Relaxed structures: NiAgAl2

Films of NiAgAl2 with (11-20) faces were cut to different thicknesses. Each has the bulk's composition, and bare surfaces. The in-plane lattice was held at the bulk's, and all atoms relaxed.

The (11-20) surface of NiAgAl2 (R3m), 4.3 Å film, relaxed in PBE (VASP):
12
Lattice="8.7109 0 0 -0.9344 4.8524 0 0 0 15.853" pbc="T T F"
Al 3.5 4.773 6.446
Ag 1.861 1.047 6.475
Al 5.986 3.783 6.474
Ni 8.067 2.589 6.759
Ni 8.524 0.016 7.927
Al 6.447 1.292 7.927
Al 3.913 2.323 7.927
Ag 1.546 3.524 7.927
Ni 8.067 2.589 9.094
Ag 1.861 1.047 9.378
Al 5.986 3.783 9.379
Al 3.5 4.773 9.407

The (11-20) surface of NiAgAl2 (R3m), 5.7 Å film, relaxed in PBE (VASP):
16
Lattice="8.7109 0 0 -0.9344 4.8524 0 0 0 17.2795" pbc="T T F"
Ag 1.84 1.094 6.478
Al 6.03 3.786 6.471
Al 3.48 4.774 6.483
Ni 8.046 2.569 6.907
Al 3.922 2.357 7.824
Ni 8.553 0.025 7.921
Al 6.431 1.238 7.906
Ag 1.514 3.567 7.855
Ag 1.981 1.141 9.424
Ni 8.086 2.451 9.358
Al 5.964 3.664 9.374
Al 3.455 4.783 9.455
Ni 8.514 0.142 10.373
Al 6.497 1.36 10.809
Al 3.947 2.348 10.796
Ag 1.373 3.52 10.801

The (11-20) surface of NiAgAl2 (R3m), 7.1 Å film, relaxed in PBE (VASP):
20
Lattice="8.7109 0 0 -0.9344 4.8524 0 0 0 18.706" pbc="T T F"
Ag 1.808 1.13 6.464
Al 6.076 3.733 6.547
Al 3.43 4.847 6.497
Ni 8.077 2.507 6.927
Al 3.907 2.415 7.795
Al 6.428 1.213 7.901
Ag 1.477 3.611 7.864
Ni 8.559 0.019 8.031
Al 4.387 0.007 9.353
Ag 1.934 1.191 9.353
Ni 8.123 2.35 9.353
Al 6.038 3.599 9.353
Ni 8.559 0.019 10.675
Al 6.428 1.213 10.805
Ag 1.477 3.611 10.843
Al 3.907 2.415 10.911
Ni 8.077 2.507 11.779
Ag 1.808 1.13 12.242
Al 6.076 3.733 12.159
Al 3.43 4.847 12.209

The (11-20) surface of NiAgAl2 (R3m), 8.6 Å film, relaxed in PBE (VASP):
24
Lattice="8.7109 0 0 -0.9344 4.8524 0 0 0 20.1325" pbc="T T F"
Ag 1.786 1.132 6.468
Al 6.103 3.744 6.517
Al 3.464 4.848 6.46
Ni 8.083 2.515 7.014
Al 3.905 2.406 7.724
Al 6.428 1.202 7.922
Ag 1.507 3.632 7.856
Ni 8.553 0.019 8.051
Ag 1.893 1.204 9.349
Al 6.006 3.595 9.341
Al 4.37 0.015 9.372
Ni 8.096 2.375 9.457
Ni 7.629 4.801 10.676
Al 6.474 1.169 10.791
Al 3.902 2.441 10.761
Ag 1.426 3.631 10.784
Ni 8.085 2.446 12.081
Al 5.961 3.628 12.21
Ag 1.974 1.206 12.276
Al 3.438 4.832 12.408
Ni 8.55 0.089 13.118
Al 6.57 1.318 13.615
Al 3.931 2.422 13.672
Ag 1.319 3.558 13.664
